Relaxed structures: Sn4TeS7

One point defect at a time was put into a sheet of Sn4TeS7: Sn vacancy (next to 6 S); S vacancy (site 3 of 3). The perfect cell has 36 atoms. Its lattice was held, and the atoms relaxed.

A sheet of Sn4TeS7, relaxed in r2SCAN:
36
Lattice="0 12.9051 0 -11.1761 -6.4525 0 0 0 16.3714" pbc="T T F"
Te -7.451 2.151 6.488
Te 0 2.151 6.488
Te -3.725 8.603 6.488
S -7.451 -4.302 6.938
S -9.313 -1.075 6.938
S -5.588 -1.075 6.938
S -1.863 -1.075 6.938
S -3.725 2.151 6.938
S -9.313 5.377 6.938
S -5.588 5.377 6.938
S -1.863 5.377 6.938
S 0 8.603 6.938
Sn -9.296 -3.216 8.368
Sn -5.605 -3.216 8.368
Sn -7.451 -0.02 8.368
Sn -3.725 0 8.384
Sn -9.331 3.236 8.368
Sn -5.571 3.236 8.368
Sn -1.88 3.236 8.368
Sn -3.725 6.433 8.368
Sn -7.451 6.453 8.384
Sn 0 6.453 8.384
Sn -1.846 9.689 8.368
Sn 0 12.885 8.368
S -9.323 -5.372 9.817
S -7.451 -2.151 9.824
S -9.304 1.081 9.817
S -5.597 1.081 9.817
S -1.854 1.081 9.817
S -7.451 4.291 9.817
S -3.725 4.302 9.824
S 0 4.291 9.817
S -5.579 7.533 9.817
S -1.872 7.533 9.817
S -3.725 10.744 9.817
S 0 10.754 9.824

A sheet of Sn4TeS7, relaxed in PBEsol:
36
Lattice="0 12.804 0 -11.0886 -6.402 0 0 0 16.3714" pbc="T T F"
Te -7.392 2.134 6.482
Te 0 2.134 6.482
Te -3.696 8.536 6.482
S -7.392 -4.265 6.923
S -9.238 -1.069 6.923
S -5.547 -1.069 6.923
S -3.696 2.137 6.923
S -9.243 5.333 6.923
S -5.541 5.333 6.923
S -1.851 5.333 6.923
S 0 8.539 6.923
S -1.845 11.735 6.923
Sn -9.225 -3.192 8.37
Sn -5.56 -3.192 8.37
Sn -7.392 -0.018 8.37
Sn -3.696 0 8.376
Sn -9.256 3.21 8.37
Sn -5.529 3.21 8.37
Sn -1.864 3.21 8.37
Sn -7.392 6.402 8.376
Sn -3.696 6.384 8.37
Sn 0 6.402 8.376
Sn -1.833 9.612 8.37
Sn 0 12.786 8.37
S -9.248 -5.331 9.83
S -7.392 -2.134 9.838
S -9.233 1.071 9.83
S -5.551 1.071 9.83
S -1.841 1.071 9.83
S -7.392 4.26 9.83
S -3.696 4.268 9.838
S 0 4.26 9.83
S -5.537 7.473 9.83
S -1.855 7.473 9.83
S -3.696 10.662 9.83
S 0 10.67 9.838

A neutral Sn vacancy (next to 6 S) in a sheet of Sn4TeS7, 36-atom cell, relaxed in r2SCAN:
35
Lattice="0 12.9051 0 -11.1761 -6.4525 0 0 0 16.3714" pbc="T T F"
S -7.451 -4.018 6.397
Te -0.144 2.041 6.355
Te -3.582 8.493 6.355
Te -7.451 2.473 6.734
S -9.312 -0.916 6.785
S -5.589 -0.915 6.784
S -1.964 -1.099 6.89
S -1.761 5.354 6.891
S -11.045 2.293 7.094
S -3.856 2.293 7.094
S -9.063 5.807 7.612
S -5.837 5.806 7.608
Sn -9.213 -3.253 7.911
Sn -5.689 -3.254 7.91
Sn -7.451 -0.01 8.335
Sn -11.077 -0.007 8.365
Sn -3.824 -0.007 8.363
Sn -0.239 -0.031 8.356
Sn -1.87 3.208 8.356
Sn -3.486 6.422 8.357
Sn -1.856 9.661 8.356
Sn -9.253 3.317 8.816
Sn -5.648 3.316 8.815
S -5.745 7.172 9.247
S -9.158 7.173 9.25
S -11.031 -2.334 9.632
S -7.45 -2.309 9.554
S -3.871 10.571 9.631
S -1.949 1.049 9.846
S -1.776 7.503 9.847
S -9.3 0.925 9.907
S -5.601 0.925 9.906
S -3.576 4.371 9.926
S -0.15 10.824 9.927
S -7.45 3.944 10.386

A neutral Sn vacancy (next to 6 S) in a sheet of Sn4TeS7, 36-atom cell, relaxed in PBEsol:
35
Lattice="0 12.804 0 -11.0886 -6.402 0 0 0 16.3714" pbc="T T F"
S -7.391 -3.997 6.398
Te -0.146 2.012 6.355
Te -3.552 8.409 6.359
Te -7.392 2.45 6.718
S -9.234 -0.914 6.773
S -5.551 -0.913 6.772
S -1.962 -1.095 6.872
S -1.739 5.31 6.877
S -10.946 2.289 7.08
S -3.838 2.291 7.081
S -8.955 5.77 7.6
S -5.836 5.767 7.607
Sn -9.142 -3.235 7.927
Sn -5.642 -3.232 7.928
Sn -7.392 -0.007 8.337
Sn -0.233 -0.034 8.349
Sn -10.988 -0.007 8.358
Sn -3.797 -0.006 8.357
Sn -1.853 3.182 8.358
Sn -3.463 6.372 8.361
Sn -1.843 9.584 8.358
Sn -9.182 3.292 8.801
Sn -5.603 3.295 8.801
S -9.048 7.112 9.247
S -5.733 7.108 9.253
S -10.936 -2.32 9.646
S -7.392 -2.286 9.577
S -3.848 10.484 9.646
S -9.226 0.922 9.915
S -5.558 0.923 9.915
S -1.94 1.041 9.853
S -3.546 4.351 9.937
S -1.75 7.446 9.858
S -0.149 10.755 9.933
S -7.394 3.907 10.39

A neutral S vacancy (site 3 of 3) in a sheet of Sn4TeS7, 36-atom cell, relaxed in r2SCAN:
35
Lattice="0 12.9051 0 -11.1761 -6.4525 0 0 0 16.3714" pbc="T T F"
Te -0.146 2.066 6.377
Te -7.451 2.32 6.377
Te -3.579 8.519 6.377
S -7.451 -4.217 6.994
S -9.24 -1.118 6.994
S -5.662 -1.118 6.994
S -11.129 2.13 6.957
S -3.772 2.13 6.957
S -1.822 5.347 6.957
S -9.319 5.428 6.957
S -5.582 5.428 6.957
S -1.904 11.799 6.957
Sn -9.526 -3.349 8.18
Sn -7.451 0.245 8.18
Sn -5.376 9.556 8.18
Sn -11.155 -0.012 8.431
Sn -3.746 -0.012 8.431
Sn -1.929 3.212 8.393
Sn -9.334 3.291 8.393
Sn -5.567 3.291 8.393
Sn -3.68 6.402 8.393
Sn -7.451 6.477 8.431
Sn -1.796 9.664 8.393
Sn -0.046 12.854 8.393
S -9.337 -5.315 9.826
S -11.134 -2.202 9.826
S -9.248 1.064 9.826
S -5.654 1.064 9.826
S -5.565 7.59 9.826
S -3.768 10.703 9.826
S -1.879 1.066 9.859
S -7.451 4.321 9.859
S -3.725 4.302 9.88
S -1.846 7.518 9.859
S 0 10.754 9.88

A neutral S vacancy (site 3 of 3) in a sheet of Sn4TeS7, 36-atom cell, relaxed in PBEsol:
35
Lattice="0 12.804 0 -11.0886 -6.402 0 0 0 16.3714" pbc="T T F"
Te -0.166 2.038 6.374
Te -7.392 2.326 6.374
Te -3.53 8.44 6.374
S -11.042 2.12 6.946
S -3.743 2.12 6.946
S -1.813 5.301 6.946
S -9.252 5.383 6.946
S -5.532 5.383 6.946
S -1.883 11.703 6.946
S -7.392 -4.185 6.972
S -9.169 -1.108 6.972
S -5.616 -1.108 6.972
Sn -9.457 -3.326 8.17
Sn -7.392 0.25 8.17
Sn -5.328 9.478 8.17
Sn -11.069 -0.012 8.419
Sn -3.716 -0.012 8.419
Sn -1.913 3.186 8.404
Sn -9.26 3.264 8.404
Sn -5.525 3.264 8.404
Sn -7.392 6.425 8.419
Sn -3.651 6.353 8.404
Sn -1.783 9.588 8.404
Sn -0.045 12.755 8.404
S -9.259 -5.266 9.833
S -11.038 -2.185 9.833
S -9.171 1.048 9.833
S -5.613 1.048 9.833
S -5.526 7.538 9.833
S -3.747 10.619 9.833
S -1.868 1.055 9.876
S -7.392 4.291 9.876
S -3.696 4.268 9.904
S -1.828 7.457 9.876
S 0 10.67 9.904
